Relaxed structures: BeCl2

In BeCl2, every Cl atom was replaced by Br or I. Each began in the structure of BeCl2, and the atoms and the lattice relaxed within its symmetry.

BeCl2 (Ibam), relaxed in r2SCAN+D3(BJ) (VASP):
{"group": "Ibam", "cell": {"a": 5.144, "b": 9.683, "c": 5.201}, "sites": [["Be", "4a", 0, 0, 0.25], ["Cl", "8j", 0.2132, 0.1136, 0.5]]}

BeCl2 (Ibam), relaxed in rev-vdW-DF2 (VASP):
{"group": "Ibam", "cell": {"a": 5.133, "b": 9.682, "c": 5.223}, "sites": [["Be", "4a", 0, 0, 0.25], ["Cl", "8j", 0.2145, 0.1141, 0.5]]}

BeCl2 (Ibam), relaxed in r2SCAN+rVV10 (VASP):
{"group": "Ibam", "cell": {"a": 5.13, "b": 9.655, "c": 5.205}, "sites": [["Be", "4a", 0, 0, 0.25], ["Cl", "8j", 0.2141, 0.1141, 0.5]]}

BeBr2 (Ibam), relaxed in r2SCAN+D3(BJ) (VASP):
{"group": "Ibam", "cell": {"a": 5.512, "b": 10.401, "c": 5.526}, "sites": [["Be", "4a", 0, 0, 0.25], ["Br", "8j", 0.2175, 0.1156, 0.5]]}

BeBr2 (Ibam), relaxed in rev-vdW-DF2 (VASP):
{"group": "Ibam", "cell": {"a": 5.458, "b": 10.332, "c": 5.539}, "sites": [["Be", "4a", 0, 0, 0.25], ["Br", "8j", 0.2208, 0.117, 0.5]]}

BeI2 (Ibam), relaxed in r2SCAN+D3(BJ) (VASP):
{"group": "Ibam", "cell": {"a": 6.028, "b": 11.389, "c": 6.026}, "sites": [["Be", "4a", 0, 0, 0.25], ["I", "8j", 0.222, 0.1178, 0.5]]}

BeI2 (Ibam), relaxed in rev-vdW-DF2 (VASP):
{"group": "Ibam", "cell": {"a": 5.94, "b": 11.27, "c": 6.018}, "sites": [["Be", "4a", 0, 0, 0.25], ["I", "8j", 0.2265, 0.1196, 0.5]]}

BeI2 (Ibam), relaxed in r2SCAN+rVV10 (VASP):
{"group": "Ibam", "cell": {"a": 6.001, "b": 11.349, "c": 6.024}, "sites": [["Be", "4a", 0, 0, 0.25], ["I", "8j", 0.2235, 0.1184, 0.5]]}
